Relaxed structures: Hf4TiN5

Films of Hf4TiN5 with (100) faces were cut to different thicknesses. Each has the bulk's composition, and bare surfaces. Indices refer to the conventional cell of the ordered crystal (I4/m). On the cubic axes of the simpler crystal in which Ti and Hf aren't told apart, (100) is of the type {310}. The in-plane lattice was held at the bulk's, and all atoms relaxed.

The (100) surface of Hf4TiN5 (I4/m), 3.5 Å film, relaxed in r2SCAN:
10
Lattice="7.0844 0 0 0 4.4835 0 0 0 15.8464" pbc="T T F"
N 6.777 0 6.403
Hf 6.762 2.242 6.457
N 1.447 2.242 7.516
Hf 1.523 0 7.682
N 3.542 0 7.923
Ti 3.542 2.242 7.923
Hf 5.562 0 8.165
N 5.637 2.242 8.33
N 0.307 0 9.443
Hf 0.323 2.242 9.389

The (100) surface of Hf4TiN5 (I4/m), 3.5 Å film, relaxed in PBEsol:
10
Lattice="7.0419 0 0 0 4.4589 0 0 0 15.8464" pbc="T T F"
N 6.694 0 6.408
Hf 6.692 2.229 6.483
N 1.463 2.229 7.467
Hf 1.506 0 7.646
N 3.521 0 7.923
Ti 3.521 2.229 7.923
Hf 5.536 0 8.201
N 5.579 2.229 8.379
N 0.347 0 9.439
Hf 0.35 2.229 9.364

The (100) surface of Hf4TiN5 (I4/m), 7.0 Å film, relaxed in r2SCAN:
20
Lattice="7.0844 0 0 0 4.4835 0 0 0 19.3674" pbc="T T F"
N 6.501 0 6.501
Hf 6.518 2.242 6.606
N 1.438 2.242 7.127
Hf 1.461 0 7.321
N 3.534 0 7.881
Ti 3.39 2.242 8.094
Hf 5.53 0 8.545
N 5.659 2.242 8.538
N 0.69 0 9.278
Hf 0.719 2.242 9.344
Hf 2.824 0 10.023
N 2.852 2.242 10.089
N 4.967 0 10.83
Hf 5.096 2.242 10.822
Ti 0.153 0 11.273
N 0.009 2.242 11.487
Hf 2.081 2.242 12.046
N 2.104 0 12.24
Hf 4.109 0 12.761
N 4.126 2.242 12.866

The (100) surface of Hf4TiN5 (I4/m), 7.0 Å film, relaxed in PBEsol:
20
Lattice="7.0419 0 0 0 4.4589 0 0 0 19.3674" pbc="T T F"
N 6.466 0 6.505
Hf 6.499 2.229 6.625
N 1.459 2.229 7.143
Hf 1.459 0 7.344
N 3.52 0 7.888
Ti 3.393 2.229 8.113
N 5.612 2.229 8.542
Hf 5.518 0 8.556
N 0.695 0 9.301
Hf 0.7 2.229 9.341
Hf 2.821 0 10.027
N 2.826 2.229 10.066
N 4.951 0 10.825
Hf 5.045 2.229 10.812
Ti 0.128 0 11.254
N 0.001 2.229 11.479
Hf 2.062 2.229 12.023
N 2.062 0 12.225
Hf 4.064 0 12.742
N 4.097 2.229 12.863

The (100) surface of Hf4TiN5 (I4/m), 10.6 Å film, relaxed in r2SCAN:
30
Lattice="7.0844 0 0 0 4.4835 0 0 0 22.8883" pbc="T T F"
N 6.536 0 6.447
Hf 6.558 2.242 6.583
N 1.457 2.242 7.147
Hf 1.459 0 7.33
N 3.508 0 7.913
Ti 3.386 2.242 8.065
Hf 5.534 0 8.448
N 5.634 2.242 8.518
N 0.683 0 9.324
Hf 0.711 2.242 9.347
Hf 2.816 0 10.067
N 2.823 2.242 10.093
N 4.98 0 10.672
Hf 5.003 2.242 10.669
Ti 0 0 11.444
N 0 2.242 11.444
N 2.104 0 12.216
Hf 2.082 2.242 12.219
Hf 4.268 0 12.822
N 4.261 2.242 12.796
Hf 6.374 2.242 13.541
N 6.401 0 13.564
Hf 1.55 0 14.44
N 1.45 2.242 14.371
Ti 3.699 2.242 14.824
N 3.577 0 14.975
Hf 5.625 0 15.558
N 5.628 2.242 15.741
Hf 0.526 2.242 16.306
N 0.548 0 16.442

The (100) surface of Hf4TiN5 (I4/m), 10.6 Å film, relaxed in PBEsol:
30
Lattice="7.0419 0 0 0 4.4589 0 0 0 22.8883" pbc="T T F"
N 6.499 0 6.461
Hf 6.526 2.229 6.611
N 1.466 2.229 7.178
Hf 1.452 0 7.361
N 3.495 0 7.927
Ti 3.385 2.229 8.092
Hf 5.52 0 8.479
N 5.595 2.229 8.533
N 0.683 0 9.347
Hf 0.7 2.229 9.361
Hf 2.808 0 10.077
N 2.806 2.229 10.085
N 4.964 0 10.682
Hf 4.971 2.229 10.682
Ti 0 0 11.444
N 0 2.229 11.444
N 2.078 0 12.206
Hf 2.071 2.229 12.206
Hf 4.234 0 12.811
N 4.235 2.229 12.804
N 6.359 0 13.541
Hf 6.342 2.229 13.528
Hf 1.521 0 14.409
N 1.447 2.229 14.355
Ti 3.656 2.229 14.796
N 3.546 0 14.962
Hf 5.59 0 15.528
N 5.576 2.229 15.711
Hf 0.516 2.229 16.278
N 0.543 0 16.428

The (100) surface of Hf4TiN5 (I4/m), 14.1 Å film, relaxed in r2SCAN:
40
Lattice="7.0844 0 0 0 4.4835 0 0 0 26.4093" pbc="T T F"
N 6.531 0 6.437
Hf 6.546 2.242 6.577
N 1.442 2.242 7.16
Hf 1.459 0 7.317
N 3.511 0 7.885
Ti 3.393 2.242 8.068
Hf 5.534 0 8.455
N 5.645 2.242 8.479
N 0.689 0 9.266
Hf 0.691 2.242 9.386
N 2.838 2.242 10.038
Hf 2.815 0 10.06
Hf 5.001 2.242 10.636
N 4.968 0 10.707
Ti 0.009 0 11.36
N 7.063 2.242 11.475
Hf 2.119 2.242 12.127
N 2.104 0 12.185
N 4.254 2.242 12.846
Hf 4.275 0 12.865
Hf 6.352 2.242 13.545
N 6.372 0 13.563
N 1.438 2.242 14.224
Hf 1.423 0 14.282
N 3.564 0 14.935
Ti 3.534 2.242 15.05
N 5.659 2.242 15.702
Hf 5.625 0 15.773
Hf 0.727 2.242 16.35
N 0.704 0 16.371
Hf 2.851 0 17.024
N 2.853 2.242 17.143
N 4.982 0 17.93
Hf 5.093 2.242 17.954
Ti 0.149 0 18.341
N 0.031 2.242 18.524
Hf 2.084 2.242 19.092
N 2.1 0 19.249
Hf 4.081 0 19.832
N 4.095 2.242 19.973

The (100) surface of Hf4TiN5 (I4/m), 14.1 Å film, relaxed in PBEsol:
40
Lattice="7.0419 0 0 0 4.4589 0 0 0 26.4093" pbc="T T F"
N 6.491 0 6.469
Hf 6.518 2.229 6.619
N 1.456 2.229 7.193
Hf 1.449 0 7.36
N 3.499 0 7.912
Ti 3.383 2.229 8.102
Hf 5.519 0 8.497
N 5.601 2.229 8.513
N 0.686 0 9.316
Hf 0.686 2.229 9.401
N 2.817 2.229 10.048
Hf 2.809 0 10.08
N 4.952 0 10.721
Hf 4.965 2.229 10.67
Ti 7.035 0 11.388
N 7.025 2.229 11.48
Hf 2.109 2.229 12.138
N 2.078 0 12.181
Hf 4.247 0 12.864
N 4.224 2.229 12.86
N 6.339 0 13.549
Hf 6.316 2.229 13.545
N 1.443 2.229 14.228
Hf 1.412 0 14.271
N 3.537 0 14.93
Ti 3.528 2.229 15.021
Hf 5.598 0 15.739
N 5.611 2.229 15.688
Hf 0.712 2.229 16.329
N 0.703 0 16.361
Hf 2.834 0 17.008
N 2.835 2.229 17.093
N 4.961 0 17.896
Hf 5.043 2.229 17.912
Ti 0.138 0 18.307
N 0.022 2.229 18.497
Hf 2.071 2.229 19.049
N 2.065 0 19.216
Hf 4.045 0 19.79
N 4.072 2.229 19.941
